Relaxed structures: SrRuIrO6

In SrRuIrO6, a fraction x of the Sr atoms was replaced by Ba. Every composition used one cell of 18 atoms with 2 of these sites, and the atoms and the lattice relaxed.

BaSrRu2Ir2O12 (C2), spin-polarized, relaxed in PBEsol (VASP):
{"group": "C2", "cell": {"a": 11.809, "b": 9.166, "c": 5.29, "beta": 116.58}, "sites": [["Ba", "2a", 0, 0.9992, 0], ["Ir", "4c", 0.2498, 0.6666, 0.2476], ["O", "4c", 0.1498, 0.8036, 0.9489], ["O", "4c", 0.1503, 0.1978, 0.958], ["O", "4c", 0.1504, 0.9985, 0.5443], ["O", "4c", 0.1517, 0.4981, 0.0329], ["O", "4c", 0.1519, 0.6914, 0.4622], ["O", "4c", 0.1525, 0.3107, 0.4608], ["Ru", "4c", 0.2499, 0.3334, 0.2507], ["Sr", "2b", 0, 0.5007, 0.5]]}

BaRuIrO6 (P312), spin-polarized, relaxed in r2SCAN (VASP):
{"group": "P312", "cell": {"a": 5.317, "c": 5.523}, "sites": [["Ba", "1c", "1/3", "2/3", 0], ["Ir", "1b", 0, 0, 0.5], ["O", "6l", 0.3371, 0.0593, 0.6908], ["Ru", "1f", "2/3", "1/3", 0.5]]}

BaRuIrO6 (started in P312), spin-polarized, relaxed in PBEsol (VASP):
{"group": "C2", "cell": {"a": 5.303, "b": 9.186, "c": 5.448, "beta": 90.01}, "sites": [["Ba", "2a", 0, 0, 0], ["Ir", "2b", 0, 0.6667, 0.5], ["O", "4c", 0.11, 0.4983, 0.3077], ["O", "4c", 0.1923, 0.1959, 0.3077], ["O", "4c", 0.1976, 0.8059, 0.3077], ["Ru", "2b", 0, 0.3333, 0.5]]}
